CoCu2Al8 (C2/m)

The starting structure is a calculated one from the Alexandria database (agm003529545).

How was it computed?
We optimised the atoms and lattice with plane-wave r2SCAN in our DFT code, keeping the symmetry. We then ran the hybrid HSE06 (our DFT code) on the result. For comparison we relaxed it with PBEsol (our DFT code) and the machine-learned potential SevenNet-l3i5.

Computing times, on virtual CPUs of a shared Intel Xeon server
Method | k-points | One run
r2SCAN (our DFT code) | 9×7×9 | 2.5 min on 2 CPUs
r2SCAN (GPAW) | 9×7×9 | not given
PBEsol (our DFT code) | 9×7×9 | 2.4 min on 2 CPUs
r2SCAN (our DFT code, second run) | 9×7×9 | 2.3 min on 2 CPUs
MS-B86bl (VASP) | 9×7×9 | not given
HSE06 (our DFT code) | 9×7×9 | 5.6 min on 12 CPUs
HSEsol (our DFT code) | 9×7×9 | 5.4 min on 12 CPUs
SevenNet-l3i5 | n/a | under 1 s on 1 CPU
One run is the wall time to compute the 11-atom cell from scratch, at fixed geometry with those k-points, plus any analysis of its bands, orbitals and charges, which differs between methods.

The properties listed below are for a state with no moment on Co. HSE06 tends to make a metal's bands too wide and its moments too large, so a GGA is often nearer to measurement. The density of states is a broadened average over interpolated bands, and can be 20% or more from the value at the Fermi level itself.

What does the calculation predict?
Formation energy (eV/atom): r2SCAN gives −0.152, PBEsol gives −0.174, SevenNet-l3i5 gives −0.236
Volume per atom (Å³): r2SCAN gives 14.74, PBEsol gives 14.77, SevenNet-l3i5 gives 15.17
Bulk modulus (GPa): PBEsol gives 105, SevenNet-l3i5 gives 100
Density of states within 0.4 eV of E_F (states/eV per atom): r2SCAN gives 0.29, HSE06 gives 0.24, PBEsol gives 0.31
Highest phonon at Γ (cm⁻¹): PBEsol gives 389, SevenNet-l3i5 gives 402

It has no band gap in r2SCAN. It has none in HSE06 or HSEsol either. The force field EAM has no result, as it relaxes the parent to another structure.

What is known of its stability?
At 0 K, PBEsol finds no imaginary vibration at the zone centre.

Where are the atoms?
The crystal is monoclinic, C2/m (No. 12), with a = 16.483 Å, b = 4.113 Å, c = 4.995 Å, β = 106.7°. Its sites are Al 4i (0.0843, 0, 0.471), 4i (0.1476, 0, 0.025), 4i (0.2618, 0, 0.681), 4i (0.4686, 0, 0.212); Co 2a (0, 0, 0); Cu 4i (0.3183, 0, 0.252).